Relaxed structures: PbTe

In PbTe, one Pb atom in 16 was replaced by Gd or Er. All runs used one cell of 32 atoms, in which the atoms and the lattice relaxed.

PbTe (Fm-3m), relaxed in vdW-DF2 (VASP):
{"group": "Fm-3m", "cell": {"a": 6.792}, "sites": [["Pb", "4a", 0, 0, 0], ["Te", "4b", 0, 0, 0.5]]}

Gd substituting for Pb in PbTe (Fm-3m), 1 in 16, spin-polarized, relaxed in PBEsol (our DFT code):
{"group": "Im-3m", "cell": {"a": 12.879}, "sites": [["Gd", "2a", 0, 0, 0], ["Pb", "6b", 0, 0, 0.5], ["Pb", "24h", 0, 0.2506, 0.2506], ["Te", "8c", 0.25, 0.25, 0.25], ["Te", "12d", 0, 0.25, 0.5], ["Te", "12e", 0, 0, 0.2438]]}

Gd substituting for Pb in PbTe (Fm-3m), 1 in 16, spin-polarized, relaxed in r2SCAN (VASP):
{"group": "Im-3m", "cell": {"a": 13.062}, "sites": [["Gd", "2a", 0, 0, 0], ["Pb", "6b", 0, 0, 0.5], ["Pb", "24h", 0, 0.2507, 0.2507], ["Te", "8c", 0.25, 0.25, 0.25], ["Te", "12d", 0, 0.25, 0.5], ["Te", "12e", 0, 0, 0.2427]]}

Er substituting for Pb in PbTe (Fm-3m), 1 in 16, spin-polarized, relaxed in PBEsol (our DFT code):
{"group": "Im-3m", "cell": {"a": 12.875}, "sites": [["Er", "2a", 0, 0, 0], ["Pb", "6b", 0, 0, 0.5], ["Pb", "24h", 0, 0.2501, 0.2501], ["Te", "8c", 0.25, 0.25, 0.25], ["Te", "12d", 0, 0.25, 0.5], ["Te", "12e", 0, 0, 0.2451]]}
